Relaxed structures: Bi2Te2S

Biaxial strain was applied to Bi2Te2S in the (0001) plane. Positive strain is tensile. The atoms and the rest of the lattice relaxed, so that the only stress is the imposed one.

Bi2Te2S (R-3m), -0.8% biaxial strain in the (0001) plane, relaxed in PBE+D3(BJ) (GPAW):
{"group": "R-3m", "cell": {"a": 4.208, "c": 29.577}, "sites": [["Bi", "6c", 0, 0, 0.3918], ["S", "3a", 0, 0, 0], ["Te", "6c", 0, 0, 0.2138]]}

Bi2Te2S (R-3m), +0.8% biaxial strain in the (0001) plane, relaxed in PBE+D3(BJ) (GPAW):
{"group": "R-3m", "cell": {"a": 4.276, "c": 29.04}, "sites": [["Bi", "6c", 0, 0, 0.3918], ["S", "3a", 0, 0, 0], ["Te", "6c", 0, 0, 0.2137]]}

Bi2Te2S (R-3m), +1.6% biaxial strain in the (0001) plane, relaxed in PBE+D3(BJ) (GPAW):
{"group": "R-3m", "cell": {"a": 4.31, "c": 28.761}, "sites": [["Bi", "6c", 0, 0, 0.3918], ["S", "3a", 0, 0, 0], ["Te", "6c", 0, 0, 0.2137]]}

Bi2Te2S (R-3m), +1.6% biaxial strain in the (0001) plane, other dimensions held, relaxed in PBE+D3(BJ) (GPAW):
{"group": "R-3m", "cell": {"a": 4.31, "c": 29.319}, "sites": [["Bi", "6c", 0, 0, 0.3913], ["S", "3a", 0, 0, 0], ["Te", "6c", 0, 0, 0.2151]]}
